Relaxed structures: Mg2Zn4Se5Te

In Mg2Zn4Se5Te, a fraction x of the Se atoms was replaced by S. Every composition used one cell of 12 atoms with 5 of these sites, and the atoms and the lattice relaxed.

Mg2Zn4Se5Te (Cm), relaxed in r2SCAN (VASP):
{"group": "Cm", "cell": {"a": 21.434, "b": 4.13, "c": 7.14, "beta": 109.29}, "sites": [["Mg", "2a", 0.1631, 0, 0.8485], ["Mg", "2a", 0.4982, 0.5, 0.0006], ["Se", "2a", 0.0366, 0, 0.6954], ["Se", "2a", 0.0428, 0.5, 0.2131], ["Se", "2a", 0.2115, 0.5, 0.0516], ["Se", "2a", 0.3724, 0.5, 0.8754], ["Se", "2a", 0.377, 0, 0.3727], ["Te", "2a", 0.2105, 0, 0.5384], ["Zn", "2a", 0.1646, 0.5, 0.3199], ["Zn", "2a", 0.3344, 0.5, 0.1714], ["Zn", "2a", 0.3394, 0, 0.6686], ["Zn", "2a", 0.4996, 0, 0.4942]]}

Mg2Zn4Se4STe (Cm), relaxed in PBEsol (VASP):
{"group": "Cm", "cell": {"a": 21.226, "b": 4.074, "c": 7.05, "beta": 109.36}, "sites": [["Mg", "2a", 0.1579, 0, 0.8428], ["Mg", "2a", 0.5, 0.5, 0.9912], ["S", "2a", 0.0356, 0, 0.6916], ["Se", "2a", 0.0429, 0.5, 0.2155], ["Se", "2a", 0.2113, 0.5, 0.0483], ["Se", "2a", 0.3731, 0.5, 0.8771], ["Se", "2a", 0.3783, 0, 0.3773], ["Te", "2a", 0.2102, 0, 0.5398], ["Zn", "2a", 0.0017, 0.5, 0.5044], ["Zn", "2a", 0.1647, 0.5, 0.3177], ["Zn", "2a", 0.3351, 0.5, 0.1734], ["Zn", "2a", 0.3391, 0, 0.6708]]}

Mg2Zn4Se2S3Te (Cm), relaxed in PBEsol (VASP):
{"group": "Cm", "cell": {"a": 20.869, "b": 4.014, "c": 6.915, "beta": 109.23}, "sites": [["Mg", "2a", 0.1606, 0, 0.8605], ["Mg", "2a", 0.494, 0.5, 0.9858], ["S", "2a", 0.0367, 0, 0.6953], ["S", "2a", 0.2124, 0.5, 0.0471], ["S", "2a", 0.3712, 0.5, 0.876], ["Se", "2a", 0.0436, 0.5, 0.2094], ["Se", "2a", 0.3775, 0, 0.3752], ["Te", "2a", 0.2103, 0, 0.5434], ["Zn", "2a", 0.0028, 0.5, 0.5035], ["Zn", "2a", 0.1675, 0.5, 0.3099], ["Zn", "2a", 0.3326, 0.5, 0.1625], ["Zn", "2a", 0.3407, 0, 0.6815]]}

Mg2Zn4SeS4Te (Cm), relaxed in PBEsol (VASP):
{"group": "Cm", "cell": {"a": 20.662, "b": 3.988, "c": 6.857, "beta": 109.27}, "sites": [["Mg", "2a", 0.1608, 0, 0.8581], ["Mg", "2a", 0.4976, 0.5, 0.001], ["S", "2a", 0.0363, 0, 0.6961], ["S", "2a", 0.0426, 0.5, 0.2094], ["S", "2a", 0.2109, 0.5, 0.0482], ["S", "2a", 0.3729, 0.5, 0.878], ["Se", "2a", 0.3784, 0, 0.3731], ["Te", "2a", 0.2099, 0, 0.5397], ["Zn", "2a", 0.0048, 0.5, 0.4974], ["Zn", "2a", 0.1621, 0.5, 0.3064], ["Zn", "2a", 0.3318, 0.5, 0.1614], ["Zn", "2a", 0.342, 0, 0.6812]]}

Mg2Zn4S5Te (Cm), relaxed in PBEsol (VASP):
{"group": "Cm", "cell": {"a": 20.498, "b": 3.954, "c": 6.8, "beta": 109.25}, "sites": [["Mg", "2a", 0.1611, 0, 0.8593], ["Mg", "2a", 0.4975, 0.5, 0.9994], ["S", "2a", 0.0353, 0, 0.6925], ["S", "2a", 0.0413, 0.5, 0.2099], ["S", "2a", 0.2128, 0.5, 0.0521], ["S", "2a", 0.3728, 0.5, 0.8775], ["S", "2a", 0.3781, 0, 0.3723], ["Te", "2a", 0.211, 0, 0.5408], ["Zn", "2a", 0.1612, 0.5, 0.3066], ["Zn", "2a", 0.3351, 0.5, 0.1736], ["Zn", "2a", 0.3439, 0, 0.6727], ["Zn", "2a", 0.4999, 0, 0.4932]]}
